Relaxed structures: AsNS2F6

Hydrostatic pressure was applied to AsNS2F6. The atoms and the lattice relaxed at each pressure.

AsNS2F6 (C2/m), relaxed in r2SCAN+D3(BJ) (our DFT code) (doubtful):
{"group": "C2/m", "cell": {"a": 9.39, "b": 6.327, "c": 5.202, "beta": 90.73}, "sites": [["As", "2a", 0, 0, 0], ["F", "4i", 0.103, 0, 0.7252], ["F", "8j", 0.1094, 0.1946, 0.1339], ["N", "2d", 0, 0.5, 0.5], ["S", "4i", 0.1424, 0.5, 0.6298]]}

AsNS2F6 (C2/m), relaxed in rVV10 (our DFT code):
{"group": "C2/m", "cell": {"a": 9.39, "b": 6.323, "c": 5.247, "beta": 90.59}, "sites": [["As", "2a", 0, 0, 0], ["F", "4i", 0.1039, 0, 0.7185], ["F", "8j", 0.1129, 0.1993, 0.1332], ["N", "2d", 0, 0.5, 0.5], ["S", "4i", 0.1441, 0.5, 0.6292]]}

AsNS2F6 (C2/m), relaxed in r2SCAN+rVV10 (our DFT code):
{"group": "C2/m", "cell": {"a": 9.351, "b": 6.258, "c": 5.169, "beta": 90.54}, "sites": [["As", "2a", 0, 0, 0], ["F", "4i", 0.1024, 0, 0.7216], ["F", "8j", 0.1103, 0.1966, 0.1328], ["N", "2d", 0, 0.5, 0.5], ["S", "4i", 0.1428, 0.5, 0.6305]]}

AsNS2F6 (C2/m), relaxed in HSE06+D3(BJ) (our DFT code):
{"group": "C2/m", "cell": {"a": 9.448, "b": 6.463, "c": 5.246, "beta": 90.81}, "sites": [["As", "2a", 0, 0, 0], ["F", "4i", 0.1035, 0, 0.7308], ["F", "8j", 0.1076, 0.1897, 0.1345], ["N", "2d", 0, 0.5, 0.5], ["S", "4i", 0.1417, 0.5, 0.6255]]}

AsNS2F6 (C2/m), relaxed in optB88-vdW (SIESTA):
{"group": "C2/m", "cell": {"a": 9.364, "b": 6.241, "c": 5.192, "beta": 90.55}, "sites": [["As", "2a", 0, 0, 0], ["F", "4i", 0.1033, 0, 0.7102], ["F", "8j", 0.1159, 0.204, 0.1326], ["N", "2d", 0, 0.5, 0.5], ["S", "4i", 0.1444, 0.5, 0.6395]]}

AsNS2F6 (C2/m), at 0.5 GPa, relaxed in r2SCAN+D3(BJ) (our DFT code):
{"group": "C2/m", "cell": {"a": 9.33, "b": 6.242, "c": 5.164, "beta": 90.45}, "sites": [["As", "2a", 0, 0, 0], ["F", "4i", 0.1025, 0, 0.721], ["F", "8j", 0.1106, 0.1971, 0.1323], ["N", "2d", 0, 0.5, 0.5], ["S", "4i", 0.1431, 0.5, 0.6298]]}

AsNS2F6 (C2/m), at 0.5 GPa, relaxed in rVV10 (our DFT code):
{"group": "C2/m", "cell": {"a": 9.338, "b": 6.238, "c": 5.216, "beta": 90.38}, "sites": [["As", "2a", 0, 0, 0], ["F", "4i", 0.1034, 0, 0.715], ["F", "8j", 0.114, 0.2019, 0.1317], ["N", "2d", 0, 0.5, 0.5], ["S", "4i", 0.1448, 0.5, 0.629]]}

AsNS2F6 (C2/m), at 0.5 GPa, relaxed in r2SCAN+rVV10 (our DFT code):
{"group": "C2/m", "cell": {"a": 9.299, "b": 6.174, "c": 5.141, "beta": 90.35}, "sites": [["As", "2a", 0, 0, 0], ["F", "4i", 0.1017, 0, 0.7181], ["F", "8j", 0.1115, 0.1992, 0.131], ["N", "2d", 0, 0.5, 0.5], ["S", "4i", 0.1437, 0.5, 0.6297]]}

AsNS2F6 (C2/m), at 0.5 GPa, relaxed in HSE06+D3(BJ) (our DFT code):
{"group": "C2/m", "cell": {"a": 9.381, "b": 6.37, "c": 5.192, "beta": 90.5}, "sites": [["As", "2a", 0, 0, 0], ["F", "4i", 0.1033, 0, 0.7261], ["F", "8j", 0.1087, 0.1924, 0.1334], ["N", "2d", 0, 0.5, 0.5], ["S", "4i", 0.1425, 0.5, 0.6259]]}

AsNS2F6 (C2/m), at 1 GPa, relaxed in r2SCAN+D3(BJ) (our DFT code):
{"group": "C2/m", "cell": {"a": 9.279, "b": 6.164, "c": 5.14, "beta": 90.28}, "sites": [["As", "2a", 0, 0, 0], ["F", "4i", 0.102, 0, 0.7179], ["F", "8j", 0.1117, 0.1995, 0.1309], ["N", "2d", 0, 0.5, 0.5], ["S", "4i", 0.1439, 0.5, 0.6295]]}

AsNS2F6 (C2/m), at 1 GPa, relaxed in rVV10 (our DFT code):
{"group": "C2/m", "cell": {"a": 9.294, "b": 6.158, "c": 5.196, "beta": 90.27}, "sites": [["As", "2a", 0, 0, 0], ["F", "4i", 0.1029, 0, 0.7125], ["F", "8j", 0.1149, 0.2044, 0.1305], ["N", "2d", 0, 0.5, 0.5], ["S", "4i", 0.1455, 0.5, 0.6285]]}

AsNS2F6 (C2/m), at 1 GPa, relaxed in r2SCAN+rVV10 (our DFT code):
{"group": "C2/m", "cell": {"a": 9.25, "b": 6.099, "c": 5.123, "beta": 90.22}, "sites": [["As", "2a", 0, 0, 0], ["F", "4i", 0.1012, 0, 0.7155], ["F", "8j", 0.1125, 0.2015, 0.1297], ["N", "2d", 0, 0.5, 0.5], ["S", "4i", 0.1445, 0.5, 0.6292]]}

AsNS2F6 (C2/m), at 1 GPa, relaxed in HSE06+D3(BJ) (our DFT code):
{"group": "C2/m", "cell": {"a": 9.323, "b": 6.286, "c": 5.156, "beta": 90.25}, "sites": [["As", "2a", 0, 0, 0], ["F", "4i", 0.1027, 0, 0.7219], ["F", "8j", 0.1099, 0.1948, 0.1318], ["N", "2d", 0, 0.5, 0.5], ["S", "4i", 0.1431, 0.5, 0.6263]]}

AsNS2F6 (C2/m), at 1.5 GPa, relaxed in r2SCAN+D3(BJ) (our DFT code) (doubtful):
{"group": "C2/m", "cell": {"a": 9.235, "b": 6.093, "c": 5.121, "beta": 90.17}, "sites": [["As", "2a", 0, 0, 0], ["F", "4i", 0.1015, 0, 0.7155], ["F", "8j", 0.1126, 0.2017, 0.1297], ["N", "2d", 0, 0.5, 0.5], ["S", "4i", 0.1446, 0.5, 0.6289]]}

AsNS2F6 (C2/m), at 1.5 GPa, relaxed in rVV10 (our DFT code):
{"group": "C2/m", "cell": {"a": 9.254, "b": 6.084, "c": 5.184, "beta": 90.22}, "sites": [["As", "2a", 0, 0, 0], ["F", "4i", 0.1024, 0, 0.7107], ["F", "8j", 0.1157, 0.2068, 0.1294], ["N", "2d", 0, 0.5, 0.5], ["S", "4i", 0.1463, 0.5, 0.6277]]}

AsNS2F6 (C2/m), at 1.5 GPa, relaxed in r2SCAN+rVV10 (our DFT code):
{"group": "C2/m", "cell": {"a": 9.207, "b": 6.03, "c": 5.109, "beta": 90.15}, "sites": [["As", "2a", 0, 0, 0], ["F", "4i", 0.1008, 0, 0.7136], ["F", "8j", 0.1133, 0.2037, 0.1285], ["N", "2d", 0, 0.5, 0.5], ["S", "4i", 0.1453, 0.5, 0.6285]]}

AsNS2F6 (C2/m), at 1.5 GPa, relaxed in HSE06+D3(BJ) (our DFT code):
{"group": "C2/m", "cell": {"a": 9.274, "b": 6.211, "c": 5.129, "beta": 90.1}, "sites": [["As", "2a", 0, 0, 0], ["F", "4i", 0.1022, 0, 0.7189], ["F", "8j", 0.1109, 0.1971, 0.1305], ["N", "2d", 0, 0.5, 0.5], ["S", "4i", 0.1437, 0.5, 0.6264]]}

AsNS2F6 (C2/m), at 1.5 GPa, relaxed in optB88-vdW (SIESTA):
{"group": "C2/m", "cell": {"a": 9.256, "b": 5.995, "c": 5.178, "beta": 90.47}, "sites": [["As", "2a", 0, 0, 0], ["F", "4i", 0.1018, 0, 0.7064], ["F", "8j", 0.1179, 0.212, 0.1292], ["N", "2d", 0, 0.5, 0.5], ["S", "4i", 0.147, 0.5, 0.6355]]}
